Relaxed structures from a DFT study of B on Hf's site in HfS2 (P-3m1)

They can include metastable forms and reference structures, such as a clean host or a free molecule. Learned potentials proposed many of the starting structures, and made any amorphous part.

A periodic cell (BHf17S36, charge -1), relaxed in r2SCAN+rVV10:
54
Lattice="10.8913 0 0 5.4457 9.4321 0 0 0 11.7602" pbc="T T T"
Hf 9.166 3.134 0.047
Hf 10.946 6.316 0.015
Hf 7.315 6.363 0.057
Hf 12.599 3.063 0.16
Hf 8.954 9.377 0.159
S 15.005 8.661 0.957
S 3.676 2.117 1.441
S 7.266 2.087 1.386
S 5.445 5.243 1.381
S 9.108 5.249 1.409
S 12.786 5.343 1.443
S 11.03 8.392 1.445
S 10.845 2.372 1.619
S 7.492 8.201 1.63
S 1.848 1.06 4.449
S 9.101 1.056 4.442
S 5.469 7.344 4.443
S 12.742 7.349 4.448
S 5.474 1.061 4.451
S 3.659 4.2 4.454
S 7.293 4.201 4.454
S 10.919 4.213 4.468
S 9.113 7.339 4.473
Hf 0.027 0.01 5.866
Hf 3.657 0.01 5.888
Hf 7.292 0.012 5.88
Hf 9.11 3.145 5.886
Hf 1.839 3.151 5.886
Hf 5.473 3.153 5.885
Hf 3.663 6.299 5.884
Hf 7.282 6.301 5.887
Hf 10.934 6.301 5.897
S 3.655 2.107 7.322
S 7.288 2.103 7.316
S 10.924 2.096 7.313
S 5.468 5.248 7.32
S 9.102 5.248 7.314
S 12.749 5.245 7.322
S 7.285 8.401 7.31
S 10.926 8.403 7.319
S 14.551 8.394 7.302
S 9.217 0.966 10.238
S 5.454 7.487 10.241
S 5.419 1.02 10.326
S 3.6 4.175 10.328
S 7.313 4.223 10.346
S 12.703 7.334 10.296
S 10.95 4.181 10.351
S 9.099 7.385 10.351
S 1.393 0.796 10.775
B 15.934 9.195 11.07
Hf 7.278 0.039 11.695
Hf 5.465 3.146 11.671
Hf 3.683 6.28 11.69

A periodic cell (BHf35S72, charge +1), relaxed in r2SCAN+rVV10:
108
Lattice="10.8913 -6.2881 -5.8801 0 12.5762 -5.8801 10.8913 6.2881 5.8801" pbc="T T T"
S 18.009 10.51 -7.394
S 9.082 1.023 -7.3
S 12.7 1.047 -7.314
S 7.259 4.199 -7.3
S 10.884 4.201 -7.312
S 14.527 4.212 -7.29
S 9.071 7.334 -7.307
S 12.709 7.336 -7.28
S 16.326 7.327 -7.287
S 5.433 7.351 -7.282
S 7.257 10.492 -7.298
S 10.884 10.479 -7.305
S 14.477 10.492 -7.294
S 3.682 10.566 -7.312
S 10.883 -2.176 -7.228
Hf 7.267 0.001 -5.862
Hf 10.901 0.003 -5.884
Hf 9.08 3.145 -5.875
Hf 5.441 3.165 -5.86
Hf 12.703 3.161 -5.884
Hf 16.358 3.192 -5.853
Hf 7.258 6.298 -5.861
Hf 10.883 6.295 -5.861
Hf 5.428 9.43 -5.856
Hf 9.065 9.429 -5.878
Hf 12.691 9.422 -5.86
Hf 16.323 9.41 -5.882
Hf 14.412 12.578 -5.871
Hf 12.811 -3.014 -5.806
Hf 3.622 6.34 -5.812
Hf 14.516 6.297 -5.835
Hf 18.164 6.35 -5.826
Hf 3.779 12.599 -5.826
Hf 9.074 -3.177 -5.746
S 20.153 11.956 -5.093
S 3.561 8.469 -4.471
S 18.238 8.503 -4.522
S 1.749 11.726 -4.456
S 11.118 -4.316 -4.355
S 9.107 -1.099 -4.396
S 12.731 -0.987 -4.407
S 7.278 2.077 -4.438
S 10.89 2.085 -4.448
S 14.518 2.115 -4.441
S 5.457 5.244 -4.419
S 9.071 5.233 -4.436
S 12.691 5.23 -4.427
S 16.348 5.265 -4.407
S 7.257 8.396 -4.432
S 10.871 8.387 -4.429
S 14.51 8.394 -4.419
S 5.487 11.542 -4.401
S 9.076 11.539 -4.443
S 12.669 11.539 -4.425
S 16.265 11.509 -4.403
S 10.94 16.619 -1.677
S 9.077 1.069 -1.452
S 16.247 1.109 -1.468
S 9.062 13.568 -1.491
S 5.459 1.086 -1.434
S 12.688 1.072 -1.444
S 18.24 4.103 -1.368
S 3.652 4.211 -1.432
S 7.287 4.235 -1.443
S 10.907 4.234 -1.435
S 14.534 4.219 -1.419
S 16.366 7.33 -1.414
S 5.463 7.382 -1.433
S 9.096 7.393 -1.418
S 12.715 7.383 -1.408
S 7.271 10.517 -1.391
S 10.901 10.521 -1.389
S 14.522 10.505 -1.383
S 12.727 13.605 -1.436
S 1.677 0.987 -1.136
S 20.129 0.625 -0.94
Hf 9.131 15.78 -0.325
Hf 12.627 15.788 -0.194
Hf 7.309 0.014 -0.009
Hf 10.869 0.01 -0.012
Hf 17.866 -0.005 -0.025
Hf 5.498 3.19 0.013
Hf 9.095 3.182 -0.011
Hf 12.696 3.18 0.005
Hf 16.311 3.168 0.049
Hf 7.287 6.326 -0.002
Hf 10.899 6.329 0.016
Hf 14.523 6.312 0.009
Hf 3.673 6.356 -0.01
Hf 9.082 9.475 0.036
Hf 12.713 9.468 0.048
Hf 10.89 12.627 0.025
B 1.079 0.627 0.562
S 10.833 14.847 1.326
S 7.297 2.118 1.425
S 10.891 2.106 1.413
S 14.493 2.104 1.445
S 5.466 5.288 1.426
S 9.083 5.265 1.433
S 12.713 5.264 1.441
S 18.09 2.076 1.476
S 3.741 2.16 1.474
S 16.345 5.258 1.451
S 7.272 8.408 1.461
S 10.893 8.405 1.476
S 14.53 8.397 1.465
S 9.091 11.585 1.47
S 12.686 11.579 1.477

A periodic cell (BHf17S36, charge +1), relaxed in r2SCAN+rVV10:
54
Lattice="10.8913 0 0 5.4457 9.4321 0 0 0 11.7602" pbc="T T T"
Hf 9.201 3.185 0.139
Hf 12.831 9.25 0.28
S 6.97 8.582 1.098
S 3.638 2.099 1.226
S 5.474 5.158 1.345
S 7.299 2.093 1.432
S 9.049 5.346 1.435
S 10.788 8.302 1.446
S 12.415 4.877 1.487
S 11.375 3.028 1.605
S 14.135 7.763 1.698
S 1.758 1.08 4.438
S 5.391 1.073 4.44
S 9.016 1.073 4.441
S 7.21 4.2 4.447
S 5.383 7.345 4.444
S 9.026 7.343 4.45
S 3.561 4.21 4.456
S 10.817 4.234 4.522
S 12.624 7.338 4.498
Hf 3.57 0.014 5.862
Hf 7.202 0.015 5.886
Hf 10.837 0.015 5.862
Hf 5.389 3.169 5.877
Hf 9.01 3.154 5.913
Hf 12.644 3.159 5.906
Hf 7.201 6.303 5.869
Hf 10.819 6.315 5.948
Hf 14.466 6.309 5.899
S 3.578 2.101 7.317
S 7.192 2.108 7.328
S 10.827 2.092 7.329
S 5.396 5.26 7.322
S 8.991 5.256 7.34
S 12.658 5.255 7.343
S 7.201 8.396 7.295
S 10.823 8.429 7.333
S 14.471 8.415 7.321
S 1.714 0.823 10.21
S 3.75 4.208 10.182
S 10.837 4.167 10.214
S 9.066 7.3 10.242
S 7.422 4.146 10.342
S 12.749 7.332 10.348
S 5.455 7.519 10.327
S 5.634 0.91 10.351
Hf 1.932 3.05 11.33
B 5.973 9.143 11.297
S 9.764 0.775 11.516
Hf 10.844 6.294 11.629
Hf 5.563 3.058 11.661
Hf 3.746 6.285 11.676
Hf 7.263 6.271 11.719
Hf 9.158 9.422 11.672

A periodic cell (BHf17S36, atomic moments summing to 0.7 μB), relaxed in r2SCAN+rVV10:
54
Lattice="10.8913 0 0 5.4457 9.4321 0 0 0 11.7602" pbc="T T T"
Hf 9.124 3.109 0.085
Hf 9.056 9.323 0.149
Hf 12.578 3.069 0.259
S 14.973 8.589 1.039
S 7.242 2.045 1.425
S 5.45 5.198 1.392
S 9.062 5.26 1.427
S 3.661 2.05 1.464
S 12.748 5.328 1.487
S 10.987 8.33 1.471
S 7.476 8.136 1.608
S 10.782 2.398 1.7
S 1.827 1.057 4.476
S 5.452 1.057 4.473
S 9.078 1.054 4.473
S 3.642 4.191 4.476
S 7.268 4.194 4.481
S 10.899 4.207 4.5
S 5.453 7.335 4.469
S 9.086 7.339 4.487
S 12.72 7.345 4.475
Hf 0.004 0.003 5.894
Hf 3.64 0.009 5.912
Hf 7.268 0.008 5.909
Hf 1.824 3.15 5.916
Hf 5.453 3.145 5.913
Hf 9.083 3.142 5.917
Hf 3.641 6.289 5.907
Hf 7.262 6.291 5.917
Hf 10.908 6.296 5.923
S 7.264 2.097 7.349
S 10.904 2.092 7.344
S 5.449 5.241 7.349
S 9.084 5.246 7.345
S 12.724 5.246 7.349
S 7.266 8.397 7.34
S 10.902 8.396 7.346
S 14.527 8.386 7.329
S 3.636 2.099 7.354
S 9.207 0.926 10.295
S 7.287 4.14 10.335
S 9.096 7.343 10.33
S 12.71 7.302 10.322
S 5.417 7.448 10.277
S 5.42 0.969 10.352
S 3.552 4.106 10.381
S 10.942 4.111 10.387
S 1.321 0.685 11.05
B 15.889 9.131 11.165
Hf 5.437 3.098 11.718
Hf 3.662 6.213 11.721
Hf 7.28 6.264 11.72
Hf 10.936 6.268 11.749
Hf 12.737 9.431 11.736

A periodic cell (BHf17S36, atomic moments summing to 0.6 μB), relaxed in r2SCAN+rVV10:
54
Lattice="10.8913 0 0 5.4457 9.4321 0 0 0 11.7602" pbc="T T T"
Hf 5.458 3.147 0.036
Hf 10.876 6.266 0.078
B 16.327 9.42 1.182
S 10.903 1.824 1.286
S 7.027 8.523 1.274
S 14.745 8.508 1.33
S 7.279 2.084 1.407
S 9.016 5.197 1.354
S 12.76 5.244 1.41
S 5.449 5.26 1.395
S 10.929 8.411 1.413
S 3.651 2.102 1.466
S 1.815 1.024 4.423
S 5.451 1.022 4.413
S 9.093 1.025 4.422
S 3.63 4.171 4.412
S 7.273 4.173 4.413
S 10.9 4.166 4.405
S 5.456 7.324 4.427
S 9.08 7.318 4.408
S 12.718 7.317 4.407
Hf 1.818 3.123 5.848
Hf 5.452 3.124 5.833
Hf 9.085 3.122 5.848
Hf 3.636 6.265 5.847
Hf 7.269 6.265 5.85
Hf 10.9 6.266 5.836
Hf 9.081 9.41 5.848
Hf 12.716 9.411 5.848
Hf 5.452 9.414 5.879
S 3.635 2.074 7.281
S 7.262 2.079 7.266
S 10.9 2.085 7.291
S 5.451 5.211 7.268
S 9.09 5.22 7.279
S 12.708 5.219 7.28
S 7.275 8.359 7.287
S 10.898 8.358 7.277
S 14.523 8.357 7.284
S 1.984 1.131 10.226
S 8.915 1.113 10.175
S 5.431 7.16 10.165
S 5.397 1.083 10.281
S 3.643 4.121 10.28
S 7.212 4.153 10.257
S 12.698 7.33 10.34
S 10.925 4.171 10.354
S 9.089 7.362 10.356
Hf 7.316 0.061 11.624
Hf 9.026 3.072 11.604
Hf 3.719 6.298 11.606
Hf 7.176 6.271 11.582
Hf 3.683 0.031 11.754
Hf 1.871 3.161 11.754

A periodic cell (BHf17S36, charge +1), relaxed in HSE06:
54
Lattice="10.8913 0 0 5.4457 9.4321 0 0 0 11.7602" pbc="T T T"
Hf 5.426 3.199 0.063
Hf 12.778 3.314 0.133
Hf 9.069 9.423 0.057
Hf 9.062 3.13 0.17
B 1.015 0.628 0.556
S 14.705 8.791 0.792
S 5.377 5.413 1.317
S 9.009 5.233 1.431
S 12.789 5.421 1.379
S 7.106 8.565 1.418
S 11.081 1.964 1.538
S 3.688 2.14 1.497
S 7.187 2.057 1.46
S 10.838 8.333 1.481
S 5.43 1.02 4.432
S 9.059 1.022 4.44
S 3.609 4.16 4.444
S 7.246 4.158 4.436
S 10.877 4.161 4.442
S 5.426 7.319 4.436
S 9.06 7.315 4.434
S 12.693 7.318 4.428
S 1.802 1.028 4.458
Hf 5.43 3.11 5.865
Hf 9.059 3.117 5.876
Hf 12.691 3.12 5.889
Hf 7.244 6.26 5.862
Hf 10.877 6.267 5.865
Hf 14.503 6.263 5.866
Hf 9.067 9.41 5.873
Hf 12.686 9.409 5.87
Hf 16.318 9.409 5.881
S 3.616 2.069 7.314
S 7.247 2.066 7.312
S 10.868 2.07 7.323
S 5.429 5.205 7.285
S 9.063 5.218 7.299
S 12.688 5.222 7.307
S 7.251 8.356 7.298
S 10.876 8.355 7.303
S 14.497 8.359 7.302
S 5.518 7.101 10.041
S 12.55 7.343 10.235
S 5.32 1.121 10.3
S 3.604 4.099 10.277
S 9.074 7.402 10.325
S 7.356 4.059 10.359
S 10.862 4.09 10.424
S 1.609 1.012 10.63
S 9.251 0.585 10.819
Hf 3.692 6.371 11.404
Hf 7.175 6.285 11.552
Hf 10.845 6.249 11.731
Hf 12.44 9.428 11.709

A periodic cell (BHf17S36, net moment 1 μB), relaxed in HSE06:
54
Lattice="10.8913 0 0 5.4457 9.4321 0 0 0 11.7602" pbc="T T T"
Hf 5.426 3.14 0.046
Hf 10.823 6.254 0.024
Hf 12.726 3.244 0.063
Hf 9.167 9.407 0.055
B 0.972 0.56 0.494
S 10.964 1.869 1.415
S 7.262 2.06 1.417
S 8.992 5.195 1.387
S 5.412 5.277 1.406
S 14.407 8.327 1.393
S 7.098 8.56 1.412
S 3.659 2.114 1.483
S 12.685 5.268 1.458
S 10.889 8.357 1.461
S 5.428 1.022 4.448
S 9.061 1.02 4.446
S 3.615 4.161 4.449
S 7.239 4.162 4.445
S 10.873 4.156 4.437
S 5.432 7.31 4.446
S 9.051 7.309 4.437
S 12.698 7.313 4.436
S 1.799 1.021 4.455
Hf 5.429 3.116 5.884
Hf 9.055 3.115 5.879
Hf 12.689 3.116 5.881
Hf 3.618 6.26 5.88
Hf 7.242 6.257 5.882
Hf 10.871 6.259 5.864
Hf 5.428 9.403 5.889
Hf 9.061 9.402 5.88
Hf 12.691 9.407 5.882
S 3.611 2.065 7.322
S 7.244 2.067 7.318
S 10.871 2.071 7.32
S 5.428 5.21 7.317
S 9.065 5.215 7.312
S 12.683 5.217 7.307
S 10.876 8.348 7.309
S 7.247 8.352 7.32
S 14.501 8.353 7.316
S 8.98 1.041 10.297
S 5.344 1.071 10.311
S 3.594 4.098 10.31
S 7.232 4.17 10.299
S 10.897 4.165 10.349
S 5.397 7.246 10.271
S 12.617 7.293 10.275
S 9.059 7.36 10.34
S 1.605 0.931 10.596
Hf 7.287 -0.001 11.638
Hf 14.534 6.324 11.62
Hf 9.021 3.064 11.679
Hf 7.158 6.293 11.656

A periodic cell (BHf17S36, charge -1), relaxed in HSE06:
54
Lattice="10.8913 0 0 5.4457 9.4321 0 0 0 11.7602" pbc="T T T"
Hf 5.441 3.141 0.024
Hf 10.888 6.286 0.159
B 0.005 0.007 1.233
S 10.895 1.84 1.373
S 3.627 2.097 1.439
S 7.266 2.098 1.437
S 5.448 5.246 1.436
S 9.018 5.207 1.411
S 12.762 5.206 1.415
S 7.037 8.52 1.374
S 10.889 8.45 1.417
S 14.754 8.521 1.378
S 1.81 1.044 4.474
S 5.448 1.041 4.456
S 9.084 1.043 4.473
S 3.626 4.194 4.455
S 7.268 4.194 4.455
S 10.893 4.187 4.452
S 5.447 7.344 4.472
S 9.075 7.338 4.453
S 12.712 7.338 4.45
Hf 0.001 -0.001 5.926
Hf 3.632 0 5.892
Hf 1.816 3.143 5.891
Hf 5.447 3.143 5.876
Hf 9.078 3.143 5.89
Hf 3.631 6.287 5.888
Hf 7.262 6.287 5.889
Hf 10.894 6.287 5.873
Hf 12.707 9.431 5.891
S 3.636 2.097 7.312
S 7.259 2.097 7.311
S 10.893 2.105 7.329
S 5.446 5.235 7.311
S 9.084 5.242 7.315
S 12.702 5.243 7.316
S 7.271 8.378 7.327
S 10.893 8.376 7.317
S 14.514 8.377 7.327
S 1.947 1.123 10.262
S 5.449 1.084 10.312
S 8.939 1.122 10.254
S 3.663 4.181 10.312
S 7.23 4.177 10.316
S 5.441 7.182 10.252
S 10.894 4.206 10.384
S 9.089 7.333 10.386
S 12.694 7.331 10.386
Hf 3.592 0.069 11.665
Hf 7.31 0.063 11.671
Hf 1.856 3.075 11.661
Hf 9.041 3.065 11.66
Hf 3.71 6.302 11.672
Hf 7.174 6.302 11.663

A periodic cell (BHf17S36, net moment 1 μB), relaxed in HSE06:
54
Lattice="10.8913 0 0 5.4457 9.4321 0 0 0 11.7602" pbc="T T T"
Hf 7.199 0.028 0.058
Hf 5.445 3.16 0.079
Hf 9.023 3.179 0.057
Hf 10.902 6.275 0.124
B 0.028 0.008 1.177
S 10.893 1.835 1.317
S 7.046 8.515 1.332
S 14.768 8.541 1.281
S 3.616 2.088 1.434
S 12.778 5.202 1.384
S 5.445 5.281 1.426
S 9.011 5.263 1.446
S 7.245 2.106 1.514
S 10.838 8.424 1.453
S 5.45 1.037 4.448
S 3.63 4.186 4.446
S 7.268 4.186 4.445
S 10.896 4.178 4.442
S 9.072 7.335 4.443
S 12.714 7.332 4.442
S 1.808 1.037 4.452
S 9.09 1.037 4.456
S 5.449 7.34 4.451
Hf 1.821 3.13 5.881
Hf 5.451 3.137 5.868
Hf 9.081 3.137 5.879
Hf 3.64 6.283 5.879
Hf 7.259 6.283 5.879
Hf 10.888 6.282 5.867
Hf 5.45 9.424 5.908
Hf 9.073 9.43 5.881
Hf 12.712 9.427 5.881
S 3.641 2.091 7.304
S 7.268 2.088 7.316
S 10.89 2.095 7.319
S 5.45 5.226 7.303
S 9.078 5.234 7.308
S 12.707 5.235 7.302
S 7.27 8.372 7.317
S 10.894 8.377 7.305
S 14.518 8.375 7.318
S 1.974 1.132 10.211
S 5.45 7.159 10.192
S 5.516 1.098 10.327
S 8.917 1.131 10.291
S 7.261 4.12 10.328
S 3.692 4.162 10.294
S 10.857 4.182 10.405
S 9.091 7.335 10.376
S 12.682 7.371 10.401
Hf 3.575 0.079 11.635
Hf 1.879 3.093 11.635
Hf 3.714 6.29 11.619
Hf 7.158 6.307 11.613

A periodic cell (BHf17S36, charge +1), relaxed in DD-RSH-CAM:
54
Lattice="10.8913 0 0 5.4457 9.4321 0 0 0 11.7602" pbc="T T T"
Hf 5.425 3.202 0.064
Hf 12.778 3.314 0.134
Hf 9.068 9.426 0.058
Hf 9.063 3.126 0.173
B 1.011 0.625 0.561
S 14.713 8.793 0.79
S 5.373 5.42 1.315
S 9.009 5.234 1.432
S 12.791 5.425 1.381
S 7.105 8.565 1.423
S 11.082 1.961 1.545
S 3.688 2.14 1.502
S 7.185 2.055 1.464
S 10.838 8.332 1.483
S 5.429 1.021 4.429
S 9.059 1.021 4.437
S 3.608 4.16 4.441
S 7.246 4.158 4.433
S 10.878 4.16 4.44
S 5.426 7.318 4.433
S 9.06 7.315 4.431
S 12.693 7.317 4.425
S 1.801 1.027 4.455
Hf 1.801 3.119 5.89
Hf 5.429 3.111 5.865
Hf 9.058 3.116 5.877
Hf 7.244 6.261 5.862
Hf 10.877 6.267 5.865
Hf 14.503 6.262 5.865
Hf 9.066 9.41 5.873
Hf 12.686 9.408 5.87
Hf 16.318 9.408 5.881
S 3.618 2.068 7.317
S 7.246 2.066 7.314
S 10.869 2.07 7.325
S 5.429 5.206 7.289
S 9.062 5.218 7.301
S 12.688 5.222 7.309
S 7.25 8.356 7.302
S 10.876 8.356 7.307
S 14.497 8.358 7.305
S 5.52 7.103 10.033
S 12.547 7.346 10.228
S 5.321 1.124 10.298
S 3.604 4.097 10.272
S 9.076 7.406 10.323
S 7.357 4.056 10.358
S 10.862 4.088 10.421
S 1.602 1.01 10.635
S 9.259 0.579 10.821
Hf 3.689 6.374 11.396
Hf 7.176 6.286 11.551
Hf 10.845 6.248 11.731
Hf 12.443 9.429 11.708

A periodic cell (BHf17S36, net moment 1 μB), relaxed in DD-RSH-CAM:
54
Lattice="10.8913 0 0 5.4457 9.4321 0 0 0 11.7602" pbc="T T T"
Hf 5.427 3.142 0.046
Hf 10.824 6.255 0.026
Hf 12.725 3.242 0.065
Hf 9.165 9.407 0.057
B 0.965 0.556 0.499
S 10.962 1.866 1.42
S 7.264 2.058 1.417
S 8.992 5.194 1.388
S 5.413 5.28 1.406
S 14.406 8.325 1.399
S 7.095 8.56 1.418
S 3.66 2.114 1.486
S 12.688 5.269 1.46
S 10.892 8.359 1.463
S 5.428 1.022 4.445
S 9.061 1.02 4.444
S 3.615 4.161 4.447
S 7.239 4.162 4.443
S 10.873 4.156 4.434
S 5.432 7.311 4.444
S 9.051 7.309 4.434
S 12.697 7.313 4.432
S 1.799 1.02 4.452
Hf 5.429 3.116 5.884
Hf 9.055 3.116 5.879
Hf 12.688 3.116 5.881
Hf 3.618 6.261 5.88
Hf 7.242 6.257 5.882
Hf 10.871 6.259 5.864
Hf 5.428 9.403 5.89
Hf 9.061 9.402 5.88
Hf 12.692 9.406 5.882
S 3.611 2.065 7.325
S 7.245 2.067 7.321
S 10.871 2.071 7.323
S 5.428 5.21 7.32
S 9.066 5.215 7.314
S 12.684 5.217 7.309
S 10.876 8.348 7.311
S 7.247 8.353 7.322
S 14.502 8.354 7.319
S 8.984 1.04 10.292
S 5.341 1.071 10.31
S 3.592 4.095 10.308
S 7.233 4.17 10.297
S 10.899 4.166 10.348
S 5.398 7.25 10.266
S 12.616 7.292 10.271
S 9.06 7.361 10.338
S 1.597 0.926 10.601
Hf 7.288 0.001 11.632
Hf 14.536 6.323 11.614
Hf 9.023 3.063 11.676
Hf 7.159 6.295 11.654

A periodic cell (BHf17S36, charge -1), relaxed in DD-RSH-CAM:
54
Lattice="10.8913 0 0 5.4457 9.4321 0 0 0 11.7602" pbc="T T T"
Hf 5.442 3.142 0.024
Hf 10.888 6.286 0.161
B 0.005 0.007 1.23
S 10.895 1.839 1.376
S 3.627 2.097 1.442
S 7.266 2.099 1.441
S 5.449 5.247 1.441
S 9.017 5.206 1.415
S 12.763 5.206 1.419
S 7.036 8.52 1.377
S 10.89 8.451 1.421
S 14.754 8.521 1.381
S 10.893 4.187 4.449
S 9.075 7.338 4.449
S 12.712 7.338 4.447
S 1.81 1.043 4.47
S 5.447 1.041 4.452
S 9.085 1.042 4.469
S 3.626 4.194 4.451
S 7.268 4.194 4.451
S 5.447 7.345 4.468
Hf 3.632 0 5.892
Hf 7.262 -0.001 5.891
Hf 1.817 3.143 5.891
Hf 5.447 3.143 5.877
Hf 9.078 3.142 5.89
Hf 3.631 6.287 5.888
Hf 7.262 6.287 5.889
Hf 10.893 6.287 5.874
Hf 5.447 9.431 5.927
S 3.636 2.097 7.317
S 7.259 2.097 7.316
S 10.893 2.106 7.333
S 5.447 5.235 7.315
S 9.083 5.242 7.319
S 12.703 5.243 7.32
S 7.272 8.377 7.332
S 10.893 8.376 7.321
S 14.514 8.377 7.332
S 8.941 1.12 10.249
S 5.44 7.185 10.247
S 1.944 1.121 10.257
S 5.449 1.085 10.308
S 3.664 4.181 10.308
S 7.23 4.177 10.312
S 10.893 4.207 10.381
S 9.09 7.332 10.383
S 12.694 7.331 10.385
Hf 3.591 0.069 11.665
Hf 7.31 0.064 11.671
Hf 1.856 3.075 11.66
Hf 9.041 3.065 11.66
Hf 3.711 6.302 11.672
Hf 7.173 6.302 11.662

A periodic cell (BHf17S36, net moment 1 μB), relaxed in DD-RSH-CAM:
54
Lattice="10.8913 0 0 5.4457 9.4321 0 0 0 11.7602" pbc="T T T"
Hf 7.2 0.027 0.059
Hf 5.445 3.16 0.08
Hf 9.025 3.179 0.058
Hf 10.901 6.275 0.126
B 0.029 0.008 1.179
S 10.894 1.834 1.322
S 7.047 8.515 1.339
S 14.769 8.542 1.286
S 3.614 2.086 1.436
S 12.78 5.202 1.389
S 5.445 5.285 1.428
S 7.246 2.105 1.518
S 9.009 5.263 1.451
S 10.837 8.424 1.458
S 1.807 1.036 4.448
S 5.451 1.036 4.444
S 3.629 4.186 4.441
S 7.268 4.187 4.44
S 10.895 4.178 4.437
S 5.449 7.341 4.446
S 9.072 7.334 4.438
S 12.713 7.332 4.438
S 9.091 1.037 4.452
Hf 1.821 3.13 5.88
Hf 5.452 3.138 5.867
Hf 9.081 3.137 5.879
Hf 3.64 6.284 5.878
Hf 7.259 6.283 5.879
Hf 10.888 6.281 5.868
Hf 5.45 9.424 5.909
Hf 9.072 9.429 5.881
Hf 12.714 9.427 5.881
S 3.641 2.092 7.308
S 7.267 2.089 7.321
S 10.89 2.096 7.324
S 5.45 5.227 7.307
S 9.079 5.234 7.312
S 12.707 5.235 7.306
S 7.27 8.371 7.322
S 10.894 8.376 7.31
S 14.519 8.374 7.324
S 1.97 1.13 10.207
S 5.45 7.163 10.186
S 5.517 1.098 10.324
S 8.921 1.128 10.287
S 7.262 4.12 10.325
S 3.692 4.162 10.291
S 10.855 4.185 10.4
S 9.095 7.332 10.368
S 12.678 7.371 10.396
Hf 3.574 0.075 11.633
Hf 1.877 3.093 11.633
Hf 3.711 6.293 11.617
Hf 7.16 6.31 11.611
